Relaxed structures: Sr6GaN5

Biaxial strain was applied to Sr6GaN5 in the (0001) plane. Positive strain is tensile. The atoms and the rest of the lattice relaxed, so that the only stress is the imposed one.

Sr6GaN5 (P63/mcm), +1% biaxial strain in the (0001) plane, relaxed in PBEsol (VASP):
{"group": "P6_3/mcm", "cell": {"a": 6.697, "c": 12.845}, "sites": [["Ga", "2a", 0, 0, 0.25], ["N", "4d", "1/3", "2/3", 0], ["N", "6g", 0, 0.2838, 0.25], ["Sr", "12k", 0, 0.4081, 0.624]]}

Sr6GaN5 (P63/mcm), +2% biaxial strain in the (0001) plane, relaxed in PBEsol (VASP):
{"group": "P6_3/mcm", "cell": {"a": 6.763, "c": 12.794}, "sites": [["Ga", "2a", 0, 0, 0.25], ["N", "4d", "1/3", "2/3", 0], ["N", "6g", 0, 0.282, 0.25], ["Sr", "12k", 0, 0.4094, 0.6239]]}

Sr6GaN5 (P63/mcm), +3% biaxial strain in the (0001) plane, relaxed in PBEsol (VASP):
{"group": "P6_3/mcm", "cell": {"a": 6.829, "c": 12.747}, "sites": [["Ga", "2a", 0, 0, 0.25], ["N", "4d", "1/3", "2/3", 0], ["N", "6g", 0, 0.2803, 0.25], ["Sr", "12k", 0, 0.4107, 0.6238]]}

Sr6GaN5 (P63/mcm), +3% biaxial strain in the (0001) plane, other dimensions held, relaxed in PBEsol (VASP):
{"group": "P6_3/mcm", "cell": {"a": 6.829, "c": 12.901}, "sites": [["Ga", "2a", 0, 0, 0.25], ["N", "4d", "1/3", "2/3", 0], ["N", "6g", 0, 0.2807, 0.25], ["Sr", "12k", 0, 0.4115, 0.6238]]}
